Relaxed structures: SrCa2Cu3O6

In SrCa2Cu3O6, one O atom in 12 (site 1 of 2) was replaced by N, F or Cl. All runs used one cell of 24 atoms, in which the atoms and the lattice relaxed.

SrCa2Cu3O6 (P2/m), relaxed in PBE:
{"group": "P2/m", "cell": {"a": 5.518, "b": 3.297, "c": 8.719, "beta": 108.43}, "sites": [["Ca", "2n", 0.3326, 0.5, 0.6652], ["Cu", "1d", 0.5, 0, 0], ["Cu", "2m", 0.1675, 0, 0.335], ["O", "1c", 0, 0, 0.5], ["O", "1g", 0.5, 0, 0.5], ["O", "2m", 0.171, 0, 0.8275], ["O", "2m", 0.3436, 0, 0.1725], ["Sr", "1b", 0, 0.5, 0]]}

N substituting for O (site 1 of 2) in SrCa2Cu3O6 (P2/m), 1 in 12, relaxed in PBE:
24
Lattice="5.507 -0.0464 3.3224 -5.507 0.0464 3.3224 2.823 -8.2982 0" pbc="T T T"
Sr 2.794 -8.281 1.682
Ca 0.048 -5.495 1.66
Ca 2.794 -2.813 1.679
Cu 5.568 -8.316 3.322
O 1.382 -6.86 3.322
O 4.222 -6.876 3.322
O 6.887 -6.887 3.322
O -1.304 -6.839 3.322
Cu -2.71 -5.482 3.322
Cu 2.803 -5.524 3.322
O -1.314 -4.158 3.322
O 4.182 -4.171 3.322
O -4.081 -4.107 3.322
O 1.424 -4.144 3.322
Cu 0.033 -2.77 3.322
Cu 5.565 -2.758 3.322
O 4.11 -1.454 3.322
N -4.037 -1.433 3.322
O -1.406 -1.438 3.322
O 1.423 -1.431 3.322
Cu -2.828 -0.003 3.322
Sr 2.794 -8.281 4.962
Ca 0.048 -5.495 4.984
Ca 2.794 -2.813 4.965

F substituting for O (site 1 of 2) in SrCa2Cu3O6 (P2/m), 1 in 12, relaxed in PBE:
24
Lattice="5.5615 0.0654 3.2831 -5.5615 -0.0654 3.2831 2.6827 -8.3163 0" pbc="T T T"
Ca -0.069 -5.561 1.644
Sr 2.659 -8.285 1.658
Ca 2.789 -2.816 1.674
Cu -0.023 -8.259 3.283
O -1.448 -6.953 3.283
O 4.12 -6.872 3.283
O 1.304 -6.845 3.283
O 6.821 -6.819 3.283
Cu -2.846 -5.578 3.283
Cu 2.713 -5.521 3.283
O -4.187 -4.17 3.283
O -1.428 -4.195 3.283
O 4.082 -4.167 3.283
O 1.351 -4.144 3.283
Cu -0.042 -2.79 3.283
Cu 5.456 -2.82 3.283
F -4.171 -1.469 3.283
O -1.496 -1.454 3.283
O 1.415 -1.425 3.283
O 4.149 -1.398 3.283
Cu 2.785 0.026 3.283
Sr 2.659 -8.285 4.908
Ca -0.069 -5.561 4.923
Ca 2.789 -2.816 4.892

Cl substituting for O (site 1 of 2) in SrCa2Cu3O6 (P2/m), 1 in 12, relaxed in PBE:
24
Lattice="5.6336 0.0468 3.3366 -5.6336 -0.0468 3.3366 2.7466 -8.4461 0" pbc="T T T"
Sr 2.658 -8.333 1.719
Ca -0.056 -5.644 1.66
Ca 2.919 -2.943 1.766
Cu 0.038 -8.294 3.337
O -1.448 -6.98 3.337
O 4.179 -7.004 3.337
O 6.905 -7.008 3.337
O 1.321 -6.866 3.337
Cu -2.871 -5.652 3.337
Cu 2.755 -5.606 3.337
O 4.146 -4.303 3.337
O 6.971 -4.263 3.337
O -1.434 -4.182 3.337
O 1.408 -4.162 3.337
Cu 5.505 -2.956 3.337
Cu 0.001 -2.788 3.337
Cl -4.161 -1.525 3.337
O 4.158 -1.491 3.337
O -1.401 -1.383 3.337
O 1.437 -1.437 3.337
Cu 2.789 -0.016 3.337
Ca 2.919 -2.943 4.907
Sr 2.658 -8.333 4.954
Ca -0.056 -5.644 5.013
